Relaxed structures: LiGaTe2

In LiGaTe2, a fraction x of the Ga atoms was replaced by Al. Every composition used one cell of 8 atoms with 2 of these sites, and the atoms and the lattice relaxed.

Li2AlGaTe4 (I-4), relaxed in PBEsol (VASP):
{"group": "I-4", "cell": {"a": 6.331, "c": 11.755}, "sites": [["Al", "2a", 0, 0, 0], ["Ga", "2c", 0, 0.5, 0.25], ["Li", "2b", 0, 0, 0.5], ["Li", "2d", 0, 0.5, 0.75], ["Te", "8g", 0.2354, 0.7493, 0.1244]]}

Li2AlGaTe4 (I-4), relaxed in LDA (GPAW):
{"group": "I-4", "cell": {"a": 6.238, "c": 11.664}, "sites": [["Al", "2a", 0, 0, 0], ["Ga", "2c", 0, 0.5, 0.25], ["Li", "2b", 0, 0, 0.5], ["Li", "2d", 0, 0.5, 0.75], ["Te", "8g", 0.2376, 0.7491, 0.1245]]}

LiAlTe2 (I-42d), relaxed in PBEsol (VASP):
{"group": "I-42d", "cell": {"a": 6.341, "c": 11.754}, "sites": [["Al", "4a", 0, 0, 0], ["Li", "4b", 0, 0, 0.5], ["Te", "8d", 0.2347, 0.75, 0.125]]}

LiAlTe2 (I-42d), relaxed in LDA (GPAW):
{"group": "I-42d", "cell": {"a": 6.248, "c": 11.675}, "sites": [["Al", "4a", 0, 0, 0], ["Li", "4b", 0, 0, 0.5], ["Te", "8d", 0.2371, 0.75, 0.125]]}
